Crystal record: MnFePtNi3 (P4mm)

The starting structure is that of NiFe (P4/mmm), with 1/3 of the Fe replaced by Pt and 1/3 of the Fe replaced by Mn in one ordered arrangement.

Method
We optimised the atoms and lattice with plane-wave PBEsol in our DFT code, keeping the symmetry. We then ran the hybrid HSE06 (our DFT code) and r2SCAN (VASP) on the result. For comparison we relaxed it with the machine-learned potential MACE-MPA-0.

Computing times, on virtual CPUs of a shared AMD EPYC server
Method | k-points | One run
PBEsol (our DFT code) | 15×15×4 | 2.1 min on 1 CPU
r2SCAN (VASP) | 15×15×4 | not given
HSE06 (our DFT code) | 14×14×4 | 1.7 min on 16 CPUs
HSEsol (our DFT code) | 14×14×4 | 1.9 min on 16 CPUs
MACE-MPA-0 | n/a | under 1 s on 1 CPU
PBEsol+DMFT (w2dynamics) | 14×14×4 | not given
One run is the wall time to compute the 6-atom cell from scratch, at fixed geometry with those k-points, plus any analysis of its bands, orbitals and charges, which differs between methods. DMFT's k-points and times are for primitive cells, which can have fewer atoms, and one run covers its bands and all the iterations of its loop.

The formation energy's elemental references include antiferromagnetic fcc Mn. HSE06 tends to make a metal's bands too wide and its moments too large, so a GGA is often nearer to measurement. The density of states is a broadened average over interpolated bands, and can be 20% or more from the value at the Fermi level itself. Bulk MnFePtNi3 was computed with parallel spins. At its relaxed geometry under PBEsol, the lower of two antiparallel starts ends within 15 meV per magnetic atom, so the true order is left open.

Structure
Tetragonal, P4mm (No. 99), with a = 2.621 Å, c = 10.339 Å
Mn 1a (0, 0, 0.3266)
Fe 1a (0, 0, 0.0055)
Ni 1b (1/2, 1/2, 0.1636), 1b (1/2, 1/2, 0.4877), 1b (1/2, 1/2, 0.8485)
Pt 1a (0, 0, 0.6681)

Properties
Property | PBEsol | HSE06 | MACE-MPA-0 | r2SCAN
Formation energy (eV/atom) | 0.004 | n/a | −0.054 | n/a
Spin moment per atom (μB) | 1.36 | 1.64 | n/a | 1.51
Volume per atom (Å³) | 11.84 | n/a | 12.45 | n/a
Bulk modulus (GPa) | 189 | n/a | 171 | n/a
Density of states at E_F (states/eV per atom) | 1.29 | 0.36 | n/a | 0.84
Shear modulus (GPa) | 76 | n/a | 75 | n/a

It has no band gap in PBEsol. It has none in HSE06 or HSEsol either. r2SCAN in our DFT code has no result, as it relaxes the parent to another structure. Dynamical mean-field theory (PBEsol+DMFT in w2dynamics; U = 6.6 eV and J = 0.82 eV on Fe d; U = 6 eV and J = 0.76 eV on Mn d; U = 8.5 eV and J = 0.93 eV on Ni d) describes the paramagnet at 600 K. Such results depend on U and J. The paramagnet is a bad metal, in which d electrons of Mn and Fe scatter too strongly to form quasiparticles, so it has no mass enhancement. It has unscreened d moments of up to 3.4 μB.

Stability
At 0 K, PBEsol finds no imaginary vibration at the zone centre.